Relaxed structures: In5AlAs6

One point defect at a time was put into In5AlAs6: As-on-In antisite (site 1 of 5); Al interstitial. The perfect cell has 36 atoms. Its lattice was held, and the atoms relaxed.

In5AlAs6 (Cm), relaxed in PBEsol:
{"group": "Cm", "cell": {"a": 14.104, "b": 4.254, "c": 12.032, "beta": 115.23}, "sites": [["Al", "2a", 0.3343, 0.5, 0.2918], ["As", "2a", 0.1645, 0.5, 0.8334], ["As", "2a", 0.176, 0.5, 0.3302], ["As", "2a", 0.3325, 0, 0.6652], ["As", "2a", 0.3342, 0, 0.1808], ["As", "2a", 0.4945, 0.5, 0.4874], ["As", "2a", 0.4983, 0.5, 0.0024], ["In", "2a", 0.1675, 0, 0.4535], ["In", "2a", 0.1684, 0, 0.9645], ["In", "2a", 0.3324, 0.5, 0.792], ["In", "2a", 0.4984, 0, 0.6192], ["In", "2a", 0.499, 0, 0.1298]]}

A neutral As-on-In antisite (site 1 of 5) in In5AlAs6 (Cm), 36-atom cell, relaxed in PBEsol:
36
Lattice="7.0518 -6.3803 -0.0003 -7.0518 -6.3803 0.0003 5.129 0 -10.8844" pbc="T T T"
In 2.554 -8.508 -10.498
In 9.628 -6.38 -10.497
In 2.554 -4.252 -10.498
As 1.959 -10.636 -9.07
As 1.925 -6.38 -9.064
As 1.959 -2.125 -9.07
In 6.427 -8.513 -8.623
As -0.631 -6.38 -8.625
In 6.427 -4.248 -8.623
As -1.259 -8.479 -7.247
As 5.764 -6.38 -7.249
As -1.259 -4.281 -7.247
In 3.206 -10.646 -6.742
In 3.187 -6.38 -6.729
In 3.206 -2.114 -6.742
As 2.587 -8.516 -5.308
As -4.476 -6.38 -5.301
As 2.587 -4.244 -5.308
In -0.026 -8.5 -4.928
In 7.01 -6.38 -4.945
In -0.026 -4.261 -4.928
As 6.264 -8.506 -3.6
As -0.791 -6.38 -3.586
As 6.264 -4.255 -3.6
Al 3.835 -8.506 -3.176
Al -3.22 -6.38 -3.174
Al 3.835 -4.254 -3.176
As 3.263 -10.633 -1.971
As 3.266 -6.38 -1.968
As 3.263 -2.128 -1.971
In 0.678 -10.625 -1.413
In 0.681 -6.38 -1.406
In 0.678 -2.136 -1.413
As 0.026 -8.504 -0.021
As -6.999 -6.38 -0.02
As 0.026 -4.257 -0.021

A neutral Al interstitial in In5AlAs6 (Cm), 36-atom cell, relaxed in PBEsol:
37
Lattice="7.0518 -6.3803 -0.0003 -7.0518 -6.3803 0.0003 5.129 0 -10.8844" pbc="T T T"
In 2.514 -8.507 -10.472
In 9.678 -6.28 -10.482
In 2.626 -4.354 -10.482
As 1.956 -2.127 -9.109
As 1.953 -10.614 -9.012
As 1.953 -6.4 -9.012
In 6.377 -8.507 -8.559
In -0.621 -6.379 -8.598
In 6.431 -4.255 -8.598
As -1.276 -8.507 -7.245
As 5.762 -6.365 -7.228
As -1.29 -4.269 -7.227
In 3.201 -10.644 -6.688
In 3.201 -6.371 -6.688
In 3.206 -2.127 -6.719
As 2.617 -8.507 -5.276
As -4.483 -6.398 -5.29
As 2.569 -4.236 -5.29
In 0.015 -8.507 -4.976
In 7.013 -6.392 -4.934
In -0.039 -4.242 -4.934
As -0.8 -6.401 -3.661
As 6.252 -4.233 -3.661
As 6.244 -8.507 -3.596
Al -3.208 -6.479 -3.204
Al 3.843 -4.155 -3.205
Al 3.834 -8.507 -3.149
As 3.296 -6.293 -2.002
As -3.756 -4.34 -2.002
As 3.24 -2.127 -1.947
In 0.634 -10.708 -1.485
In 0.634 -6.306 -1.485
In 0.659 -2.127 -1.433
Al 2.608 -8.507 -0.536
As 0.026 -8.507 -0.063
As -6.984 -6.396 -0.016
As 0.067 -4.237 -0.016
